Relaxed structures: Li2CdPb

In Li2CdPb, every Cd atom was replaced by Na, Mg or In. Each began in the structure of Li2CdPb, and the atoms and the lattice relaxed within its symmetry.

Li2CdPb (Fm-3m), relaxed in PBE+D3 (GPAW):
{"group": "Fm-3m", "cell": {"a": 6.772}, "sites": [["Cd", "4a", 0, 0, 0], ["Li", "8c", 0.25, 0.25, 0.25], ["Pb", "4b", 0, 0, 0.5]]}

Li2CdPb (Fm-3m), relaxed in LDA (SIESTA):
{"group": "Fm-3m", "cell": {"a": 6.623}, "sites": [["Cd", "4a", 0, 0, 0], ["Li", "8c", 0.25, 0.25, 0.25], ["Pb", "4b", 0, 0, 0.5]]}

Li2NaPb (Fm-3m), relaxed in LDA (SIESTA):
{"group": "Fm-3m", "cell": {"a": 6.832}, "sites": [["Li", "8c", 0.25, 0.25, 0.25], ["Na", "4a", 0, 0, 0], ["Pb", "4b", 0, 0, 0.5]]}

Li2MgPb (Fm-3m), relaxed in PBEsol (VASP):
{"group": "Fm-3m", "cell": {"a": 6.735}, "sites": [["Li", "8c", 0.25, 0.25, 0.25], ["Mg", "4a", 0, 0, 0], ["Pb", "4b", 0, 0, 0.5]]}

Li2InPb (Fm-3m), unstable to distortion according to a learned potential, relaxed in PBE+D3 (GPAW):
{"group": "Fm-3m", "cell": {"a": 6.865}, "sites": [["In", "4a", 0, 0, 0], ["Li", "8c", 0.25, 0.25, 0.25], ["Pb", "4b", 0, 0, 0.5]]}

Li2InPb (Fm-3m), unstable to distortion according to a learned potential, relaxed in LDA (SIESTA):
{"group": "Fm-3m", "cell": {"a": 6.768}, "sites": [["In", "4a", 0, 0, 0], ["Li", "8c", 0.25, 0.25, 0.25], ["Pb", "4b", 0, 0, 0.5]]}

Li2MgPb (Fm-3m), held on the lattice of Li2CdPb, relaxed in PBEsol (VASP):
{"group": "Fm-3m", "cell": {"a": 6.735}, "sites": [["Li", "8c", 0.25, 0.25, 0.25], ["Mg", "4a", 0, 0, 0], ["Pb", "4b", 0, 0, 0.5]]}

Li2MgPb (Fm-3m), held on the lattice of Li2CdPb, relaxed in LDA (SIESTA):
{"group": "Fm-3m", "cell": {"a": 6.623}, "sites": [["Li", "8c", 0.25, 0.25, 0.25], ["Mg", "4a", 0, 0, 0], ["Pb", "4b", 0, 0, 0.5]]}
